Relaxed structures: TiVSi4

A uniaxial stress strained TiVSi4 along [100]. Positive strain is tensile. Indices refer to the conventional cell of the ordered crystal (P2/c). The atoms and the rest of the lattice relaxed, so that the only stress is the imposed one.

TiVSi4 (P2/c), relaxed in r2SCAN (VASP):
{"group": "P2/c", "cell": {"a": 5.842, "b": 4.664, "c": 5.824, "beta": 92.27}, "sites": [["Si", "4g", 0.1679, 0.3778, 0.4109], ["Si", "4g", 0.3418, 0.128, 0.0867], ["Ti", "2e", 0, 0.1234, 0.75], ["V", "2f", 0.5, 0.3726, 0.75]]}

TiVSi4 (P2/c), -2% uniaxial strain along [100], relaxed in r2SCAN (VASP):
{"group": "P2/c", "cell": {"a": 5.726, "b": 4.673, "c": 5.873, "beta": 92.31}, "sites": [["Si", "4g", 0.1676, 0.375, 0.4115], ["Si", "4g", 0.3413, 0.1308, 0.0861], ["Ti", "2e", 0, 0.1251, 0.75], ["V", "2f", 0.5, 0.3705, 0.75]]}

TiVSi4 (P2/c), -2% uniaxial strain along [100], relaxed in LDA (GPAW):
{"group": "P2/c", "cell": {"a": 5.674, "b": 4.639, "c": 5.82, "beta": 92.44}, "sites": [["Si", "4g", 0.1686, 0.3747, 0.4129], ["Si", "4g", 0.3395, 0.1304, 0.0846], ["Ti", "2e", 0, 0.1253, 0.75], ["V", "2f", 0.5, 0.3707, 0.75]]}

TiVSi4 (P2/c), -1% uniaxial strain along [100], relaxed in r2SCAN (VASP):
{"group": "P2/c", "cell": {"a": 5.784, "b": 4.669, "c": 5.849, "beta": 92.28}, "sites": [["Si", "4g", 0.1678, 0.3764, 0.4112], ["Si", "4g", 0.3415, 0.1294, 0.0864], ["Ti", "2e", 0, 0.1243, 0.75], ["V", "2f", 0.5, 0.3716, 0.75]]}

TiVSi4 (P2/c), -1% uniaxial strain along [100], relaxed in LDA (GPAW):
{"group": "P2/c", "cell": {"a": 5.732, "b": 4.634, "c": 5.795, "beta": 92.42}, "sites": [["Si", "4g", 0.1688, 0.3761, 0.4127], ["Si", "4g", 0.3397, 0.129, 0.0848], ["Ti", "2e", 0, 0.1244, 0.75], ["V", "2f", 0.5, 0.3718, 0.75]]}

TiVSi4 (P2/c), +1% uniaxial strain along [100], relaxed in r2SCAN (VASP):
{"group": "P2/c", "cell": {"a": 5.901, "b": 4.658, "c": 5.801, "beta": 92.27}, "sites": [["Si", "4g", 0.1681, 0.3792, 0.4104], ["Si", "4g", 0.3422, 0.1267, 0.0871], ["Ti", "2e", 0, 0.1225, 0.75], ["V", "2f", 0.5, 0.3737, 0.75]]}

TiVSi4 (P2/c), +1% uniaxial strain along [100], relaxed in LDA (GPAW):
{"group": "P2/c", "cell": {"a": 5.848, "b": 4.623, "c": 5.747, "beta": 92.41}, "sites": [["Si", "4g", 0.1693, 0.3789, 0.4121], ["Si", "4g", 0.3403, 0.1263, 0.0854], ["Ti", "2e", 0, 0.1226, 0.75], ["V", "2f", 0.5, 0.3739, 0.75]]}

TiVSi4 (P2/c), +2% uniaxial strain along [100], relaxed in r2SCAN (VASP):
{"group": "P2/c", "cell": {"a": 5.959, "b": 4.652, "c": 5.779, "beta": 92.28}, "sites": [["Si", "4g", 0.1682, 0.3804, 0.4098], ["Si", "4g", 0.3426, 0.1255, 0.0876], ["Ti", "2e", 0, 0.1217, 0.75], ["V", "2f", 0.5, 0.3748, 0.75]]}

TiVSi4 (P2/c), +2% uniaxial strain along [100], relaxed in LDA (GPAW):
{"group": "P2/c", "cell": {"a": 5.906, "b": 4.616, "c": 5.725, "beta": 92.43}, "sites": [["Si", "4g", 0.1694, 0.3802, 0.4117], ["Si", "4g", 0.3407, 0.125, 0.0858], ["Ti", "2e", 0, 0.1218, 0.75], ["V", "2f", 0.5, 0.375, 0.75]]}

TiVSi4 (P2/c), +2% uniaxial strain along [100], other dimensions held, relaxed in r2SCAN (VASP):
{"group": "P2/c", "cell": {"a": 5.959, "b": 4.664, "c": 5.824, "beta": 92.31}, "sites": [["Si", "4g", 0.1679, 0.3796, 0.4096], ["Si", "4g", 0.3428, 0.1263, 0.0877], ["Ti", "2e", 0, 0.1222, 0.75], ["V", "2f", 0.5, 0.3741, 0.75]]}

TiVSi4 (P2/c), +2% uniaxial strain along [100], other dimensions held, relaxed in LDA (GPAW):
{"group": "P2/c", "cell": {"a": 5.906, "b": 4.629, "c": 5.771, "beta": 92.45}, "sites": [["Si", "4g", 0.1692, 0.3793, 0.4115], ["Si", "4g", 0.3408, 0.1258, 0.0858], ["Ti", "2e", 0, 0.1223, 0.75], ["V", "2f", 0.5, 0.3743, 0.75]]}
